Relaxed structures: InAlBP3

In InAlBP3, every In atom was replaced by Ga or Sb. Each began in the structure of InAlBP3, and the atoms and the lattice relaxed within its symmetry.

GaAlBP3 (Imm2), relaxed in r2SCAN (VASP):
{"group": "Imm2", "cell": {"a": 3.599, "b": 3.617, "c": 15.916}, "sites": [["Al", "2a", 0, 0, 0.3399], ["B", "2a", 0, 0, 0.0007], ["Ga", "2a", 0, 0, 0.6589], ["P", "2b", 0, 0.5, 0.2495], ["P", "2b", 0, 0.5, 0.5681], ["P", "2b", 0, 0.5, 0.933]]}

SbAlBP3 (Imm2), unstable to distortion according to a learned potential, relaxed in PBEsol (Quantum ESPRESSO):
{"group": "Imm2", "cell": {"a": 3.187, "b": 3.54, "c": 20.848}, "sites": [["Al", "2a", 0, 0, 0.3561], ["B", "2a", 0, 0, 0.9906], ["P", "2b", 0, 0.5, 0.2864], ["P", "2b", 0, 0.5, 0.5443], ["P", "2b", 0, 0.5, 0.9413], ["Sb", "2a", 0, 0, 0.6313]]}

GaAlBP3 (Imm2), held on the lattice of InAlBP3, relaxed in r2SCAN (VASP):
{"group": "Imm2", "cell": {"a": 3.671, "b": 3.699, "c": 16.634}, "sites": [["Al", "2a", 0, 0, 0.3397], ["B", "2a", 0, 0, 0.0006], ["Ga", "2a", 0, 0, 0.6592], ["P", "2b", 0, 0.5, 0.2497], ["P", "2b", 0, 0.5, 0.5684], ["P", "2b", 0, 0.5, 0.9323]]}

GaAlBP3 (Imm2), held on the lattice of InAlBP3, relaxed in PBEsol (Quantum ESPRESSO):
{"group": "Imm2", "cell": {"a": 3.65, "b": 3.679, "c": 16.597}, "sites": [["Al", "2a", 0, 0, 0.3401], ["B", "2a", 0, 0, 0.0007], ["Ga", "2a", 0, 0, 0.6587], ["P", "2b", 0, 0.5, 0.2494], ["P", "2b", 0, 0.5, 0.5676], ["P", "2b", 0, 0.5, 0.9335]]}
